Crystal record: InSc5N6 (R32)

This crystal was built from InGa5N6 (R3; itself made from GaN by substitution) by replacing Ga by Sc.

Structure relaxed by PBE in the program VASP. Also run on that structure: r2SCAN (GPAW). Relaxed separately: the machine-learned potential PET-OMat-S.

Computing times, on virtual CPUs of a shared server
Method | k-points | One run
PBE (VASP) | 5×5×5 | not given
r2SCAN (GPAW) | 5×5×5 | 20 min on 8 CPUs
PET-OMat-S | n/a | under 1 s on 1 CPU
One run is the wall time to compute the 12-atom cell from scratch, at fixed geometry with those k-points, plus any analysis of its bands, orbitals and charges, which differs between methods.

The cell's proportions changed by 34% as it relaxed. In PBE, the conduction edge lies off the points of symmetry and was only roughly located, which at times puts the electron mass 10% or more off.

The crystal is trigonal (R32). Its primitive cell in fractional coordinates:
a, b, c = 5.896, 5.896, 5.896 Å; α, β, γ = 66.76°, 66.76°, 66.76°
N 0.6538 0.9712 0.3125
N 0.14 0.14 0.14
N 0.3125 0.6538 0.9712
N 0.8125 0.8125 0.8125
N 0.9712 0.3125 0.6538
N 0.485 0.485 0.485
Sc 0.4784 0.8125 0.1466
Sc 0.1466 0.4784 0.8125
Sc 0.9786 0.9786 0.9786
Sc 0.8125 0.1466 0.4784
Sc 0.6464 0.6464 0.6464
In 0.3125 0.3125 0.3125

Sc has 5 N at 2.14 to 2.28 Å; In has 5 N at 2.21 to 2.36 Å.

Property | PBE | PET-OMat-S | r2SCAN
Band gap (eV) | 1.16 | n/a | 1.57
Formation energy (eV/atom) | −1.463 | −1.527 | n/a
Volume per atom (Å³) | 13.83 | 13.85 | n/a
Bulk modulus (GPa) | 155 | 155 | n/a
Harmonic-mean electron mass (m_e) | 0.559 | n/a | n/a
Harmonic-mean hole mass (m_e) | 0.56 | n/a | n/a
Shear modulus (GPa) | 65 | 71 | n/a
Debye temperature from elasticity (K) | 542 | 566 | n/a
Highest TO phonon at Γ (cm⁻¹) | 613 | 616 | n/a

In PBE the gap is indirect; the valence edge is mainly N p; the conduction edge is mainly Sc d.

At 0 K, PBE finds no imaginary vibration at the zone centre.